Relaxed structures: MgZn4Te2Se3

In MgZn4Te2Se3, every Zn atom was replaced by Co, Cu or Cd. Each began in the structure of MgZn4Te2Se3, and the atoms and the lattice relaxed within its symmetry.

MgZn4Te2Se3 (P1), relaxed in PBEsol:
10
Lattice="-4.6459 4.6324 2.9413 4.6308 -4.6455 2.9381 4.6437 4.6432 -2.962" pbc="T T T"
Te 3.657 2.724 -1.541
Zn 0.953 6.333 -0.014
Zn 2.815 0.92 0.156
Se 0.95 1.956 1.376
Se 4.658 -0.055 1.454
Se 2.708 5.586 1.526
Zn 3.772 -1.876 2.85
Mg -0.048 0.176 2.935
Zn 1.753 3.744 2.851
Te 1.924 -0.998 4.474

MgCd4Te2Se3 (P1), held on the lattice of MgZn4Te2Se3, relaxed in PBEsol:
10
Lattice="-4.6459 4.6323 2.9413 4.6308 -4.6454 2.9381 4.6438 4.6432 -2.962" pbc="T T T"
Te 3.636 2.742 -1.265
Cd 0.772 6.489 -0.05
Cd 2.721 0.687 0.262
Se 2.732 5.656 1.342
Se 4.782 -0.093 1.421
Se 0.932 1.894 1.532
Cd 3.859 -1.935 2.843
Cd 2.001 3.79 2.805
Mg -0.106 0.227 2.919
Te 1.813 -0.946 4.258
